Relaxed structures: InCu3Au4Sn4

Films of InCu3Au4Sn4 with (100) faces were cut to different thicknesses. Each has the bulk's composition, and bare surfaces. Indices refer to the conventional cell of the ordered crystal (C2/m). On the tetragonal axes of the simpler crystal in which Cu and In aren't told apart, (100) is of the type {001}. The in-plane lattice was held at the bulk's, and all atoms relaxed.

InCu3Au4Sn4 (C2/m), relaxed in PBEsol:
{"group": "C2/m", "cell": {"a": 13.859, "b": 4.177, "c": 8.25, "beta": 107.09}, "sites": [["Au", "4i", 0.1205, 0, 0.0503], ["Au", "4i", 0.1393, 0, 0.579], ["Cu", "2b", 0, 0.5, 0], ["Cu", "4i", 0.008, 0, 0.2613], ["In", "2d", 0, 0.5, 0.5], ["Sn", "4i", 0.1564, 0.5, 0.307], ["Sn", "4i", 0.1667, 0.5, 0.8477]]}

The (100) surface of InCu3Au4Sn4 (C2/m), 6.6 Å film, relaxed in r2SCAN:
12
Lattice="8.4576 0 0 0 4.2428 0 0 0 17.4163" pbc="T T F"
Sn 0.154 0 6.656
Sn 4.023 0 6.656
Au 6.317 2.121 6.91
Au 2.089 2.121 7.108
Cu 2.088 0 8.708
In 6.317 0 8.708
Cu 4.242 2.121 8.709
Cu 8.391 2.121 8.708
Au 2.087 2.121 10.308
Au 6.316 2.121 10.507
Sn 0.153 0 10.761
Sn 4.022 0 10.76

The (100) surface of InCu3Au4Sn4 (C2/m), 6.6 Å film, relaxed in PBEsol:
12
Lattice="8.25 0 0 0 4.1772 0 0 0 17.4163" pbc="T T F"
Sn 0.114 0 6.603
Sn 3.959 0 6.602
Au 6.162 2.089 6.847
Au 2.037 2.089 7.096
Cu 2.037 0 8.708
In 6.162 0 8.708
Cu 4.149 2.089 8.708
Cu 8.174 2.089 8.708
Au 2.036 2.089 10.32
Au 6.161 2.089 10.569
Sn 0.114 0 10.815
Sn 3.959 0 10.813

The (100) surface of InCu3Au4Sn4 (C2/m), 13.2 Å film, relaxed in r2SCAN:
24
Lattice="8.4576 0 0 0 4.2428 0 0 0 24.0394" pbc="T T F"
Sn 4.563 0 6.241
Sn 0.085 0 6.399
Au 6.613 2.121 6.857
Au 1.689 2.121 7.38
Cu 4.272 2.121 8.115
Cu 2.905 0 8.472
In 6.303 0 8.806
Cu 8.184 2.121 9.096
Au 2.351 2.121 10.162
Sn 0.422 0 10.624
Au 6.011 2.121 10.665
Sn 4.093 0 11.047
Sn 2.171 2.121 12.992
Au 0.252 0 13.374
Sn 5.842 2.121 13.415
Au 3.913 0 13.877
Cu 6.537 0 14.944
In 8.419 2.121 15.233
Cu 3.359 2.121 15.567
Cu 1.992 0 15.925
Au 4.574 0 16.659
Au 8.109 0 17.183
Sn 6.179 2.121 17.64
Sn 1.701 2.121 17.798

The (100) surface of InCu3Au4Sn4 (C2/m), 13.2 Å film, relaxed in PBEsol:
24
Lattice="8.25 0 0 0 4.1772 0 0 0 24.0394" pbc="T T F"
Sn 4.156 0 6.256
Sn 0.152 0 6.366
Au 6.417 2.089 6.777
Au 1.823 2.089 7.295
Cu 4.254 2.089 8.324
Cu 2.759 0 8.607
In 6.119 0 8.678
Cu 8.052 2.089 8.935
Au 2.213 2.089 10.196
Au 5.981 2.089 10.612
Sn 0.253 0 10.679
Sn 4.036 0 11.047
Sn 2.074 2.089 12.992
Au 0.129 0 13.427
Sn 5.857 2.089 13.36
Au 3.897 0 13.843
Cu 6.308 0 15.105
Cu 3.351 2.089 15.432
In 8.241 2.089 15.361
Cu 1.856 0 15.715
Au 4.287 0 16.745
Au 7.943 0 17.263
Sn 5.958 2.089 17.674
Sn 1.954 2.089 17.783

The (100) surface of InCu3Au4Sn4 (C2/m), 19.9 Å film, relaxed in r2SCAN:
36
Lattice="8.4576 0 0 0 4.2428 0 0 0 30.6625" pbc="T T F"
Sn 4.443 0 6.318
Sn 0.093 0 6.407
Au 6.54 2.121 6.899
Au 1.713 2.121 7.416
Cu 4.246 2.121 8.275
Cu 2.817 0 8.565
In 6.351 0 8.783
Cu 8.202 2.121 9.103
Au 2.274 2.121 10.303
Au 5.957 2.121 10.586
Sn 0.367 0 10.707
Sn 4.072 0 11.023
Sn 2.192 2.121 13.16
Sn 6.11 2.121 13.298
Au 8.443 0 13.428
Au 4.059 0 13.804
Cu 6.396 0 15.182
Cu 4.176 2.121 15.331
In 8.405 2.121 15.331
Cu 1.955 0 15.481
Au 4.292 0 16.859
Au 8.367 0 17.235
Sn 2.241 2.121 17.365
Sn 6.159 2.121 17.503
Sn 4.28 0 19.64
Sn 7.985 0 19.955
Au 2.395 2.121 20.077
Au 6.078 2.121 20.359
Cu 0.15 2.121 21.56
In 2.001 0 21.879
Cu 5.535 0 22.097
Cu 4.106 2.121 22.387
Au 6.639 2.121 23.246
Au 1.812 2.121 23.764
Sn 3.909 0 24.344
Sn 8.258 0 24.256

The (100) surface of InCu3Au4Sn4 (C2/m), 19.9 Å film, relaxed in PBEsol:
36
Lattice="8.25 0 0 0 4.1772 0 0 0 30.6625" pbc="T T F"
Sn 4.04 0 6.282
Sn 0.141 0 6.396
Au 6.338 2.089 6.765
Au 1.846 2.089 7.279
Cu 4.22 2.089 8.396
In 6.106 0 8.633
Cu 2.663 0 8.654
Cu 8.056 2.089 8.88
Au 2.166 2.089 10.264
Au 5.986 2.089 10.553
Sn 0.217 0 10.676
Sn 4.032 0 11.004
Sn 2.124 2.089 13.081
Sn 5.973 2.089 13.256
Au 0.058 0 13.435
Au 3.947 0 13.786
Cu 6.233 0 15.163
Cu 4.073 2.089 15.331
In 8.198 2.089 15.331
Cu 1.913 0 15.499
Au 4.2 0 16.876
Au 8.089 0 17.227
Sn 2.174 2.089 17.406
Sn 6.023 2.089 17.582
Sn 4.115 0 19.658
Sn 7.93 0 19.986
Au 2.161 2.089 20.11
Au 5.98 2.089 20.399
Cu 0.091 2.089 21.783
In 2.041 0 22.03
Cu 5.484 0 22.009
Cu 3.927 2.089 22.267
Au 6.301 2.089 23.383
Au 1.809 2.089 23.897
Sn 8.006 0 24.266
Sn 4.106 0 24.381
